Relaxed structures: MgRhCo2C

Biaxial strain was applied to MgRhCo2C in the (001) plane. Positive strain is tensile. The atoms and the rest of the lattice relaxed, so that the only stress is the imposed one.

MgRhCo2C (P4/mmm), spin-polarized, relaxed in r2SCAN (VASP) (doubtful):
{"group": "P4/mmm", "cell": {"a": 3.809, "c": 4.014}, "sites": [["C", "1d", 0.5, 0.5, 0.5], ["Co", "2e", 0, 0.5, 0.5], ["Mg", "1a", 0, 0, 0], ["Rh", "1c", 0.5, 0.5, 0]]}

MgRhCo2C (P4/mmm), +0.75% biaxial strain in the (001) plane, spin-polarized, relaxed in PBEsol (VASP):
{"group": "P4/mmm", "cell": {"a": 3.777, "c": 3.988}, "sites": [["C", "1d", 0.5, 0.5, 0.5], ["Co", "2e", 0, 0.5, 0.5], ["Mg", "1a", 0, 0, 0], ["Rh", "1c", 0.5, 0.5, 0]]}

MgRhCo2C (P4/mmm), +0.75% biaxial strain in the (001) plane, spin-polarized, relaxed in r2SCAN (VASP) (doubtful):
{"group": "P4/mmm", "cell": {"a": 3.837, "c": 4.002}, "sites": [["C", "1d", 0.5, 0.5, 0.5], ["Co", "2e", 0, 0.5, 0.5], ["Mg", "1a", 0, 0, 0], ["Rh", "1c", 0.5, 0.5, 0]]}

MgRhCo2C (P4/mmm), +1.5% biaxial strain in the (001) plane, spin-polarized, relaxed in PBEsol (VASP):
{"group": "P4/mmm", "cell": {"a": 3.805, "c": 3.974}, "sites": [["C", "1d", 0.5, 0.5, 0.5], ["Co", "2e", 0, 0.5, 0.5], ["Mg", "1a", 0, 0, 0], ["Rh", "1c", 0.5, 0.5, 0]]}

MgRhCo2C (P4/mmm), +1.5% biaxial strain in the (001) plane, spin-polarized, relaxed in r2SCAN (VASP) (doubtful):
{"group": "P4/mmm", "cell": {"a": 3.866, "c": 3.99}, "sites": [["C", "1d", 0.5, 0.5, 0.5], ["Co", "2e", 0, 0.5, 0.5], ["Mg", "1a", 0, 0, 0], ["Rh", "1c", 0.5, 0.5, 0]]}

MgRhCo2C (P4/mmm), +2.25% biaxial strain in the (001) plane, spin-polarized, relaxed in PBEsol (VASP):
{"group": "P4/mmm", "cell": {"a": 3.834, "c": 3.961}, "sites": [["C", "1d", 0.5, 0.5, 0.5], ["Co", "2e", 0, 0.5, 0.5], ["Mg", "1a", 0, 0, 0], ["Rh", "1c", 0.5, 0.5, 0]]}

MgRhCo2C (P4/mmm), +2.25% biaxial strain in the (001) plane, spin-polarized, relaxed in r2SCAN (VASP) (doubtful):
{"group": "P4/mmm", "cell": {"a": 3.895, "c": 3.979}, "sites": [["C", "1d", 0.5, 0.5, 0.5], ["Co", "2e", 0, 0.5, 0.5], ["Mg", "1a", 0, 0, 0], ["Rh", "1c", 0.5, 0.5, 0]]}

MgRhCo2C (P4/mmm), +2.25% biaxial strain in the (001) plane, other dimensions held, spin-polarized, relaxed in PBEsol (VASP):
{"group": "P4/mmm", "cell": {"a": 3.834, "c": 4.002}, "sites": [["C", "1d", 0.5, 0.5, 0.5], ["Co", "2e", 0, 0.5, 0.5], ["Mg", "1a", 0, 0, 0], ["Rh", "1c", 0.5, 0.5, 0]]}

MgRhCo2C (P4/mmm), +2.25% biaxial strain in the (001) plane, other dimensions held, spin-polarized, relaxed in r2SCAN (VASP) (doubtful):
{"group": "P4/mmm", "cell": {"a": 3.895, "c": 4.014}, "sites": [["C", "1d", 0.5, 0.5, 0.5], ["Co", "2e", 0, 0.5, 0.5], ["Mg", "1a", 0, 0, 0], ["Rh", "1c", 0.5, 0.5, 0]]}
